Crystal record: TaCr5N6 (C2/m)

This crystal was built from TaMo5N6 (C2/m; itself made from MoN by substitution) by replacing Mo by Cr.

The geometry is from LDA (VASP, 520 eV cutoff) under symmetry constraints. Values from the machine-learned potential MACE-MPA-0 follow a separate relaxation.

Computing times, on virtual CPUs of a shared server
Method | k-points | One run
LDA (VASP) | 10×5×10 | 3.2 min on 4 CPUs
MACE-MPA-0 | n/a | 1.5 s on 1 CPU
One run is the wall time to compute the 12-atom cell from scratch, at fixed geometry with those k-points, plus any analysis of its bands, orbitals and charges, which differs between methods.

A machine-learned potential finds that this structure, once disturbed, distorts and gains at least 6 meV per atom. The density of states is a broadened average over interpolated bands, and can be 20% or more from the value at the Fermi level itself. The properties listed below are for a state with no moment on Cr.

Property | LDA | MACE-MPA-0
Formation energy (eV/atom) | −0.975 | −0.564
Volume per atom (Å³) | 8.22 | 8.76
Bulk modulus (GPa) | n/a | 254
Density of states within 0.4 eV of E_F (states/eV per atom) | 0.63 | n/a

It has no band gap in LDA, and the states at the Fermi level are mainly Cr d.

At 0 K, MACE-MPA-0 finds no imaginary vibration in a supercell of 48 atoms.

The crystal is monoclinic (C2/m). Its primitive cell in extended XYZ format, in Å:
12
Lattice="0.5128 -2.6592 0 0.0075 0.0014 -5.1904 6.6306 2.6576 -0.0073" pbc="T T T"
N 6.072 1.171 -3.809
N 5.559 -0.307 -1.362
N 4.091 -0.59 -3.907
N 3.06 0.59 -1.29
N 1.592 0.307 -3.835
N 1.079 -1.171 -1.388
Cr 0.004 0.001 -2.595
Cr 4.517 0.871 -5.183
Cr 4.531 0.874 -2.593
Cr 2.633 -0.871 -0.015
Cr 2.62 -0.874 -2.605
Ta 0 0 0